Relaxed structures: LiFeO2

Biaxial strain was applied to LiFeO2 in the (0001) plane. Positive strain is tensile. The atoms and the rest of the lattice relaxed, so that the only stress is the imposed one.

LiFeO2 (P63mc), spin-polarized, not the ground state, unstable to distortion according to a learned potential, relaxed in PBE (VASP):
{"group": "P6_3mc", "cell": {"a": 2.94, "c": 10.032}, "sites": [["Fe", "2b", "1/3", "2/3", 0.4998], ["Li", "2b", "1/3", "2/3", 0.2399], ["O", "2a", 0, 0, 0.1161], ["O", "2b", "1/3", "2/3", 0.8853]]}

LiFeO2 (P63mc), +0.75% biaxial strain in the (0001) plane, spin-polarized, not the ground state, relaxed in PBE (VASP):
{"group": "P6_3mc", "cell": {"a": 2.962, "c": 10.013}, "sites": [["Fe", "2b", "1/3", "2/3", 0.4999], ["Li", "2b", "1/3", "2/3", 0.2392], ["O", "2a", 0, 0, 0.1159], ["O", "2b", "1/3", "2/3", 0.8861]]}

LiFeO2 (P63mc), +1.5% biaxial strain in the (0001) plane, spin-polarized, not the ground state, relaxed in PBE (VASP):
{"group": "P6_3mc", "cell": {"a": 2.984, "c": 9.993}, "sites": [["Fe", "2b", "1/3", "2/3", 0.5], ["Li", "2b", "1/3", "2/3", 0.2385], ["O", "2a", 0, 0, 0.1157], ["O", "2b", "1/3", "2/3", 0.8869]]}

LiFeO2 (P63mc), +1.5% biaxial strain in the (0001) plane, other dimensions held, spin-polarized, not the ground state, relaxed in PBE (VASP):
{"group": "P6_3mc", "cell": {"a": 2.984, "c": 10.032}, "sites": [["Fe", "2b", "1/3", "2/3", 0.5], ["Li", "2b", "1/3", "2/3", 0.2384], ["O", "2a", 0, 0, 0.1155], ["O", "2b", "1/3", "2/3", 0.8872]]}
